PbSnSTe (P2/m)

This crystal was built from PbSnSeTe (P2/m; itself made from PbSnTe2 by substitution) by replacing Se by S.

Method
We optimised the atoms and lattice with plane-wave r2SCAN in our DFT code, keeping the symmetry. We then ran the hybrid HSE06 (PySCF) on the result. For comparison we relaxed it with PBEsol (our DFT code) and the machine-learned potential PET-OMat-S.

Computing times, on virtual CPUs of a shared AMD EPYC server
Method | k-points | One run
r2SCAN (our DFT code) | 4×6×4 | 67 s on 1 CPU
PBEsol (our DFT code) | 4×6×4 | 49 s on 1 CPU
SCAN (VASP) | 4×6×4 | not given
HSE12 (VASP) | 2×3×2 | not given
HSE06 (PySCF) | 2×3×2 | not given
PET-OMat-S | n/a | under 1 s on 1 CPU
One run is the wall time to compute the 8-atom cell from scratch, at fixed geometry with those k-points, plus any analysis of its bands, orbitals and charges, which differs between methods.

A machine-learned potential finds that this structure, once disturbed, distorts and gains at least 6 meV per atom. Spin-orbit coupling is left out of the properties listed below, though the crystal holds Pb and Te. The formation energy's elemental references include the S8 molecule.

Properties
Property | r2SCAN | HSE06 | PBEsol | PET-OMat-S
Band gap (eV) | 0.00 | 0.20 | 0.00 | n/a
Formation energy (eV/atom) | −0.440 | n/a | −0.402 | −0.397
Volume per atom (Å³) | 29.39 | n/a | 28.24 | 29.92
Bulk modulus (GPa) | n/a | n/a | 53 | 47
Shear modulus (GPa) | n/a | n/a | 29 | 21
Debye temperature from elasticity (K) | n/a | n/a | 220 | 190

It has no band gap in r2SCAN. GAM in the program VASP disagrees on the volume per atom, giving 32.45 Å³.

Stability
The polar vibrations of monochalcogenides of Ge, Sn or Pb are sensitive to the pseudopotential, the basis and, with a narrow gap or none, the k-mesh. Under one functional, two programs can differ on them by tens of cm⁻¹, and even on whether the cell is stable, so a difference between methods needn't come from the functional. At 0 K, r2SCAN finds it unstable, with imaginary vibration at the zone centre (down to 95i cm⁻¹).

Structure
The crystal is monoclinic (P2/m). Its primitive cell in extended XYZ format, in Å:
8
Lattice="7.5417 0 0.0006 0 4.363 0 -2.5235 0 7.1451" pbc="T T T"
S -1.262 0 3.573
S 0 2.182 0
Sn -0.156 2.182 5.296
Sn 5.174 2.182 1.85
Te 3.771 0 0
Te 2.509 2.182 3.573
Pb 3.959 0 5.423
Pb 1.059 0 1.722

Sn has 3 S at 2.99 to 3.00 and 3 Te at 3.17 to 3.19 Å.